CsRbCd2OSe2 (P-1)

CsRbCd2OSe2 was modelled from Cs2Cd2OSe2 (C2/m) by replacing 50% of the Cs by Rb in an ordered pattern.

How was it computed?
We optimised the atoms and lattice with plane-wave HSE06 in VASP, keeping the symmetry. For comparison we relaxed it with r2SCAN (VASP) and the machine-learned potential SevenNet-0.

Computing times, on virtual CPUs of a shared Intel Xeon server
Method | k-points | One run
HSE06 (VASP) | 2×2×2 | 11 min on 16 CPUs
r2SCAN (VASP) | 5×4×4 | 3.6 min on 16 CPUs
mBEEF (VASP) | 5×4×4 | 8.6 min on 8 CPUs
SevenNet-0 | n/a | under 1 s on 1 CPU
One run is the wall time to compute the 14-atom cell from scratch, at fixed geometry with those k-points, plus any analysis of its bands, orbitals and charges, which differs between methods. Semilocal runs correct the energies, forces and stresses of HSE06 (VASP) for a coarse k-mesh, and a single run's time leaves them out.

The HSE06 k-mesh is coarse, which can put its gap about 0.1 eV off.

What does the calculation predict?
Band gap (eV): HSE06 gives 2.45, r2SCAN gives 1.91
Formation energy (eV/atom): HSE06 gives −1.088, r2SCAN gives −1.189, SevenNet-0 gives −0.992
Volume per atom (Å³): HSE06 gives 29.06, r2SCAN gives 28.73, SevenNet-0 gives 30.33
Bulk modulus (GPa): SevenNet-0 gives 20

In HSE06 the gap is direct in this ordered cell; the valence edge is mainly Se p and O p. The hybrid DSH in the program VASP has no result, as it needs a permittivity, and no sound one was reached.

What is known of its stability?
At 0 K, SevenNet-0 finds no imaginary vibration at the zone centre.

Where are the atoms?
data_CsRbCd2OSe2
_symmetry_space_group_name_H-M 'P-1'
_symmetry_Int_Tables_number 2
_cell_length_a 7.038
_cell_length_b 7.715
_cell_length_c 8.712
_cell_angle_alpha 106.35
_cell_angle_beta 108.03
_cell_angle_gamma 102.55
loop_
_atom_site_label
_atom_site_fract_x
_atom_site_fract_y
_atom_site_fract_z
O1 0.0007 0.001 0.2616
Se1 0.6437 0.2561 0.475
Se2 0.3576 0.748 0.0269
Cd1 0.7182 0.0725 0.1986
Cd2 0.7169 0.0706 0.6958
Rb1 0.1879 0.2874 0.6187
Cs1 0.2053 0.3064 0.1275